Relaxed structures: Ga4As3Sb

One point defect at a time was put into Ga4As3Sb: As vacancy (site 1 of 2); Ga-on-Sb antisite; Sb interstitial. The perfect cell has 32 atoms. Its lattice was held, and the atoms relaxed.

Ga4As3Sb (I-42m), relaxed in r2SCAN:
{"group": "I-42m", "cell": {"a": 5.787, "c": 11.555}, "sites": [["As", "2a", 0, 0, 0], ["As", "4d", 0, 0.5, 0.25], ["Ga", "8i", 0.2381, 0.2381, 0.8708], ["Sb", "2b", 0, 0, 0.5]]}

Ga4As3Sb (I-42m), relaxed in r2SCAN+D3(BJ):
{"group": "I-42m", "cell": {"a": 5.758, "c": 11.498}, "sites": [["As", "2a", 0, 0, 0], ["As", "4d", 0, 0.5, 0.25], ["Ga", "8i", 0.238, 0.238, 0.8708], ["Sb", "2b", 0, 0, 0.5]]}

A neutral As vacancy (site 1 of 2) in Ga4As3Sb (I-42m), 32-atom cell, relaxed in r2SCAN:
31
Lattice="5.7866 5.7866 0 -5.7866 5.7866 0 0 -5.7866 11.5554" pbc="T T T"
As -5.768 5.773 0.014
As -0.018 5.797 0.014
Sb -2.738 2.821 0.082
Sb 2.739 2.963 0.082
Ga -4.372 4.349 1.438
Ga -1.414 7.221 1.438
Ga -1.152 1.381 1.724
Ga 1.152 4.403 1.724
As -2.893 5.785 2.806
As 2.894 5.785 2.901
As 0 8.678 2.879
Ga 1.352 1.444 4.108
Ga -1.351 4.34 4.108
Ga 4.215 4.23 4.284
Ga 1.572 7.34 4.284
As 2.758 2.837 5.688
As -2.757 2.947 5.688
Sb -0.037 -0.038 5.762
Sb 0.038 5.822 5.762
Ga 1.577 -1.518 7.211
Ga 4.21 1.514 7.211
Ga -1.49 1.526 7.274
Ga 1.491 4.258 7.274
As 0 -2.895 8.6
As -2.893 -0.002 8.654
As 2.894 -0.002 8.658
As 0 2.892 8.732
Ga -1.365 -1.377 10.05
Ga -4.421 1.374 10.05
Ga 1.435 1.369 10.119
Ga -1.434 4.415 10.119

A neutral As vacancy (site 1 of 2) in Ga4As3Sb (I-42m), 32-atom cell, relaxed in PBEsol:
31
Lattice="5.7751 5.7751 0 -5.7751 5.7751 0 0 -5.7751 11.5298" pbc="T T T"
As -5.74 5.755 0.026
As -0.035 5.792 0.026
Sb -2.662 2.779 0.122
Sb 2.663 2.993 0.122
Ga -4.332 4.32 1.431
Ga -1.442 7.227 1.431
Ga -1.037 1.378 1.813
Ga 1.037 4.394 1.813
As -2.887 5.774 2.807
As 2.888 5.774 2.881
As 0 8.661 2.878
Ga 1.212 1.438 3.99
Ga -1.211 4.334 3.99
Ga 4.167 4.2 4.281
Ga 1.609 7.347 4.281
As 2.666 2.795 5.635
As -2.666 2.977 5.635
Sb -0.052 -0.065 5.75
Sb 0.053 5.837 5.75
Ga 1.611 -1.522 7.161
Ga 4.164 1.519 7.161
Ga -1.475 1.527 7.262
Ga 1.476 4.245 7.262
As 0 -2.889 8.542
As -2.887 -0.002 8.635
As 2.888 -0.002 8.64
As 0 2.886 8.757
Ga -1.354 -1.38 10.021
Ga -4.421 1.377 10.021
Ga 1.455 1.361 10.13
Ga -1.455 4.411 10.13

A neutral Ga-on-Sb antisite in Ga4As3Sb (I-42m), 32-atom cell, relaxed in r2SCAN:
{"group": "I-4m2", "cell": {"a": 8.184, "c": 23.111}, "sites": [["As", "4e", 0, 0, 0.2498], ["As", "4f", 0, 0.5, 0.0005], ["As", "16j", 0.2483, 0.2497, 0.8758], ["Ga", "2a", 0, 0, 0], ["Ga", "8i", 0, 0.2383, 0.6851], ["Ga", "8i", 0, 0.2386, 0.1849], ["Ga", "8i", 0, 0.2513, 0.9383], ["Ga", "8i", 0, 0.2619, 0.4351], ["Sb", "2b", 0, 0, 0.5], ["Sb", "2c", 0, 0.5, 0.25], ["Sb", "2d", 0, 0.5, 0.75]]}

A neutral Ga-on-Sb antisite in Ga4As3Sb (I-42m), 32-atom cell, relaxed in PBEsol:
{"group": "I-4m2", "cell": {"a": 8.167, "c": 23.06}, "sites": [["As", "4e", 0, 0, 0.2497], ["As", "4f", 0, 0.5, 0.0004], ["As", "16j", 0.2481, 0.2499, 0.8759], ["Ga", "2a", 0, 0, 0], ["Ga", "8i", 0, 0.2381, 0.6851], ["Ga", "8i", 0, 0.2386, 0.1848], ["Ga", "8i", 0, 0.2509, 0.9385], ["Ga", "8i", 0, 0.2621, 0.4351], ["Sb", "2b", 0, 0, 0.5], ["Sb", "2c", 0, 0.5, 0.25], ["Sb", "2d", 0, 0.5, 0.75]]}

A neutral Sb interstitial in Ga4As3Sb (I-42m), 32-atom cell, relaxed in r2SCAN:
33
Lattice="5.7866 5.7866 0 -5.7866 5.7866 0 0 -5.7866 11.5554" pbc="T T T"
Sb 2.924 2.931 0.006
As 0.024 5.931 0.074
Sb -3.013 2.976 0.173
As -0.028 11.388 0.156
Ga 1.414 4.469 1.44
Ga -1.394 1.359 1.457
Ga -1.38 7.253 1.573
Ga -4.525 4.333 1.75
As 0.08 2.877 2.713
As -2.902 5.814 2.894
As 2.897 5.8 2.887
As -0.063 8.637 3.107
Ga -1.393 4.245 4.055
Ga 1.514 1.594 4.235
Ga 4.233 4.326 4.349
Ga 1.574 7.289 4.347
As -2.737 3.005 5.601
Sb -0.05 0.152 5.719
Sb 0.022 5.671 5.682
As 2.834 2.955 5.787
Ga 1.619 -1.302 7.003
Ga 4.19 1.423 7.071
Ga -1.535 1.638 7.26
Ga 1.502 4.296 7.328
As -4.968 2.337 7.479
As 2.868 0.013 8.641
As -2.926 0.098 8.676
As 0.008 2.919 8.684
Sb -0.684 -3.332 9.513
Ga -1.381 4.41 10.032
Ga 1.402 1.453 10.085
Ga -1.575 -1.08 10.31
Ga -4.338 1.177 10.356

A neutral Sb interstitial in Ga4As3Sb (I-42m), 32-atom cell, relaxed in PBEsol:
33
Lattice="5.7751 5.7751 0 -5.7751 5.7751 0 0 -5.7751 11.5298" pbc="T T T"
As 0.045 5.931 0.079
As -0.003 11.417 0.114
Sb -3.014 3.02 0.185
Ga -1.396 1.375 1.428
Ga 1.409 4.463 1.454
Ga -1.388 7.239 1.553
Ga -4.549 4.361 1.754
As 0.084 2.852 2.715
As -2.897 5.804 2.882
As 2.899 5.804 2.874
As -0.074 8.615 3.095
Ga -1.408 4.219 4.034
Ga 1.516 1.57 4.244
Ga 4.218 4.322 4.328
Ga 1.577 7.286 4.337
As -2.763 3.019 5.613
Sb 0.029 5.646 5.649
Sb -0.045 0.118 5.726
As 2.827 2.955 5.771
Ga 4.172 1.397 7.027
Ga 1.557 -1.364 7.078
Ga -1.517 1.649 7.221
Ga 1.505 4.291 7.319
As -4.921 2.201 7.54
As 2.853 0.016 8.621
As -2.877 0.098 8.633
As 0.013 2.915 8.666
Sb -0.805 -3.406 9.526
Ga -1.36 4.432 9.997
Ga 1.421 1.473 10.073
Ga -1.522 -1.071 10.267
Ga -4.291 1.231 10.264
Sb 2.93 -2.813 11.526

A neutral Sb interstitial in Ga4As3Sb (I-42m), 32-atom cell, relaxed in r2SCAN+D3(BJ):
33
Lattice="5.7578 5.7578 0 -5.7578 5.7578 0 0 -5.7578 11.4976" pbc="T T T"
Sb 2.911 2.919 0.002
As 0.028 5.906 0.075
Sb -2.998 2.969 0.174
As -0.029 11.325 0.156
Ga -1.388 1.352 1.444
Ga 1.409 4.449 1.431
Ga -1.374 7.219 1.565
Ga -4.507 4.31 1.751
As 0.083 2.858 2.693
As -2.889 5.786 2.878
As 2.882 5.773 2.872
As -0.067 8.589 3.1
Ga -1.385 4.22 4.023
Ga 1.507 1.586 4.215
Ga 4.209 4.307 4.328
Ga 1.569 7.252 4.331
As -2.724 2.997 5.572
Sb -0.054 0.153 5.692
Sb 0.022 5.634 5.651
As 2.819 2.941 5.76
Ga 1.605 -1.296 6.973
Ga 4.17 1.414 7.032
Ga -1.53 1.636 7.223
Ga 1.496 4.274 7.294
As -4.939 2.315 7.443
As 2.853 0.013 8.598
As -2.909 0.1 8.629
As 0.01 2.902 8.641
Sb -0.687 -3.319 9.469
Ga 1.4 1.448 10.035
Ga -1.373 4.39 9.977
Ga -1.562 -1.068 10.257
Ga -4.315 1.168 10.306
